Relaxed structures: Sc2Ge2Te5

In Sc2Ge2Te5, one Te atom in 20 (next to 3 Sc) was replaced by P, Sb or I. All runs used one cell of 36 atoms, in which the atoms and the lattice relaxed.

P substituting for Te (next to 3 Sc) in Sc2Ge2Te5 (P-3m1), 1 in 20, relaxed in rev-vdW-DF2 (VASP) (doubtful):
{"group": "P3m1", "cell": {"a": 8.298, "c": 16.999}, "sites": [["Ge", "1a", 0, 0, 0.8975], ["Ge", "1c", "2/3", "1/3", 0.1027], ["Ge", "3d", 0.1685, 0.3369, 0.1003], ["Ge", "3d", 0.5035, 0.007, 0.8944], ["P", "1a", 0, 0, 0.611], ["Sc", "1b", "1/3", "2/3", 0.3197], ["Sc", "1b", "1/3", "2/3", 0.6804], ["Sc", "3d", 0.3101, 0.155, 0.6771], ["Sc", "3d", 0.3312, 0.1656, 0.3183], ["Te", "1a", 0, 0, 0.2072], ["Te", "1b", "1/3", "2/3", 0.9996], ["Te", "1c", "2/3", "1/3", 0.4066], ["Te", "1c", "2/3", "1/3", 0.7907], ["Te", "3d", 0.0006, 0.5003, 0.2074], ["Te", "3d", 0.1663, 0.3326, 0.4088], ["Te", "3d", 0.1671, 0.3341, 0.7945], ["Te", "3d", 0.3339, 0.167, 0.0004], ["Te", "3d", 0.5001, 0.0002, 0.5936]]}

Sb substituting for Te (next to 3 Sc) in Sc2Ge2Te5 (P-3m1), 1 in 20, spin-polarized, relaxed in rev-vdW-DF2 (VASP):
{"group": "P3m1", "cell": {"a": 8.313, "c": 17.04}, "sites": [["Ge", "1a", 0, 0, 0.8989], ["Ge", "1c", "2/3", "1/3", 0.1031], ["Ge", "3d", 0.0011, 0.5005, 0.8972], ["Ge", "3d", 0.1664, 0.3329, 0.1015], ["Sb", "1a", 0, 0, 0.59], ["Sc", "1b", "1/3", "2/3", 0.3192], ["Sc", "1b", "1/3", "2/3", 0.6816], ["Sc", "3d", 0.3323, 0.1662, 0.6827], ["Sc", "3d", 0.3336, 0.1668, 0.3177], ["Te", "1a", 0, 0, 0.2065], ["Te", "1b", "1/3", "2/3", 0.0005], ["Te", "1c", "2/3", "1/3", 0.407], ["Te", "1c", "2/3", "1/3", 0.7926], ["Te", "3d", 0.0011, 0.5006, 0.2071], ["Te", "3d", 0.0014, 0.5007, 0.5926], ["Te", "3d", 0.1656, 0.3313, 0.4078], ["Te", "3d", 0.1661, 0.3322, 0.7933], ["Te", "3d", 0.334, 0.167, 0.0004]]}

I substituting for Te (next to 3 Sc) in Sc2Ge2Te5 (P-3m1), 1 in 20, spin-polarized, relaxed in rev-vdW-DF2 (VASP):
{"group": "P3m1", "cell": {"a": 8.318, "c": 17.142}, "sites": [["Ge", "1a", 0, 0, 0.8987], ["Ge", "1c", "2/3", "1/3", 0.1023], ["Ge", "3d", 0.0039, 0.502, 0.8994], ["Ge", "3d", 0.1653, 0.3306, 0.1027], ["I", "1a", 0, 0, 0.5926], ["Sc", "1b", "1/3", "2/3", 0.3159], ["Sc", "1b", "1/3", "2/3", 0.6849], ["Sc", "3d", 0.3349, 0.1674, 0.3165], ["Sc", "3d", 0.3463, 0.1731, 0.686], ["Te", "1a", 0, 0, 0.205], ["Te", "1b", "1/3", "2/3", 0.9994], ["Te", "1c", "2/3", "1/3", 0.406], ["Te", "1c", "2/3", "1/3", 0.7952], ["Te", "3d", 0.0001, 0.5, 0.2048], ["Te", "3d", 0.0003, 0.5001, 0.5938], ["Te", "3d", 0.1652, 0.3303, 0.7929], ["Te", "3d", 0.1669, 0.3338, 0.4046], ["Te", "3d", 0.3334, 0.1667, 0.9993]]}
